Relaxed structures: NbWTe4

In a sheet of strained NbWTe4, one Te atom in 24 (next to 1 Nb and 2 W) was replaced by P or Sb. All runs used one cell of 36 atoms, in which the atoms relaxed at a fixed lattice.

A sheet of NbWTe4, under +3% of biaxial strain in its plane, relaxed in PBE:
36
Lattice="-6.4336 11.1379 0 -6.4336 -11.1379 0 0 0 16.7514" pbc="T T F"
Te -5.337 -5.569 6.519
Te -11.77 -1.856 6.519
Te -5.337 -1.856 6.519
Te -11.77 1.856 6.519
Te -5.337 1.856 6.519
Te -5.337 5.569 6.519
Te -8.604 -3.713 6.638
Te -2.17 -3.713 6.638
Te -8.604 0 6.638
Te -2.17 0 6.638
Te -8.604 3.713 6.638
Te -2.17 3.713 6.638
Nb -6.339 -7.425 8.374
W -3.309 -5.569 8.374
Nb -6.339 -3.713 8.374
W -9.743 -1.856 8.374
W -3.309 -1.856 8.374
Nb -12.773 0 8.374
Nb -6.339 0 8.374
W -9.743 1.856 8.374
W -3.309 1.856 8.374
Nb -6.339 3.713 8.374
W -3.309 5.569 8.374
Nb -6.339 7.425 8.374
Te -8.604 -3.713 10.11
Te -2.17 -3.713 10.11
Te -8.604 0 10.11
Te -2.17 0 10.11
Te -8.604 3.713 10.11
Te -2.17 3.713 10.11
Te -5.337 -5.569 10.229
Te -11.77 -1.856 10.229
Te -5.337 -1.856 10.229
Te -11.77 1.856 10.229
Te -5.337 1.856 10.229
Te -5.337 5.569 10.229

P substituting for Te (next to 1 Nb and 2 W) in a sheet of NbWTe4, under +3% of biaxial strain in its plane, 1 in 24, relaxed in PBE:
36
Lattice="-6.4336 11.1379 0 -6.4336 -11.1379 0 0 0 16.7514" pbc="T T F"
Te -5.344 -5.543 6.479
Te -8.596 -3.697 6.546
Te -5.344 -1.85 6.491
Te -11.747 -1.848 6.494
Te -11.747 1.848 6.494
Te -5.344 1.85 6.491
Te -8.596 3.697 6.546
Te -5.344 5.543 6.479
Te -2.179 -3.729 6.626
Te -2.138 0 6.565
Te -2.179 3.729 6.626
P -8.657 0 7.546
Nb -6.306 -7.4 8.331
W -3.306 -5.658 8.337
Nb -6.423 -3.694 8.344
W -3.285 -1.799 8.333
Nb -12.77 0 8.35
W -3.285 1.799 8.333
Nb -6.423 3.694 8.344
W -3.306 5.658 8.337
Nb -6.306 7.4 8.331
W -9.771 -2.015 8.387
Nb -6.247 0 8.377
W -9.771 2.015 8.387
Te -2.178 -3.725 10.035
Te -2.178 3.725 10.035
Te -8.614 0 10.103
Te -2.157 0 10.11
Te -5.365 -9.261 10.225
Te -5.34 -5.554 10.194
Te -8.593 -3.756 10.171
Te -5.305 -1.874 10.215
Te -5.305 1.874 10.215
Te -8.593 3.756 10.171
Te -5.34 5.554 10.194
Te -5.365 9.261 10.225

Sb substituting for Te (next to 1 Nb and 2 W) in a sheet of NbWTe4, under +3% of biaxial strain in its plane, 1 in 24, relaxed in PBE:
36
Lattice="-6.4336 11.1379 0 -6.4336 -11.1379 0 0 0 16.7514" pbc="T T F"
Te -5.335 -5.58 6.527
Te -11.775 -1.841 6.506
Te -5.333 -1.847 6.528
Sb -8.589 0 6.528
Te -11.775 1.841 6.506
Te -5.333 1.847 6.528
Te -5.335 5.58 6.527
Te -2.153 -3.718 6.575
Te -2.153 3.718 6.575
Te -8.628 -3.68 6.691
Te -2.176 0 6.685
Te -8.628 3.68 6.691
Nb -6.389 -7.439 8.373
W -3.297 -5.476 8.373
Nb -6.314 -3.7 8.367
W -3.282 -1.957 8.374
W -9.761 -1.69 8.376
Nb -12.712 0 8.381
Nb -6.4 0 8.388
W -9.761 1.69 8.376
W -3.282 1.957 8.374
Nb -6.314 3.7 8.367
W -3.297 5.476 8.373
Nb -6.389 7.439 8.373
Te -8.629 -3.692 10.053
Te -2.183 0 10.066
Te -8.629 3.692 10.053
Te -5.337 -5.574 10.214
Te -2.151 -3.719 10.17
Te -11.77 -1.854 10.248
Te -5.328 -1.858 10.231
Te -8.586 0 10.203
Te -11.77 1.854 10.248
Te -5.328 1.858 10.231
Te -2.151 3.719 10.17
Te -5.337 5.574 10.214
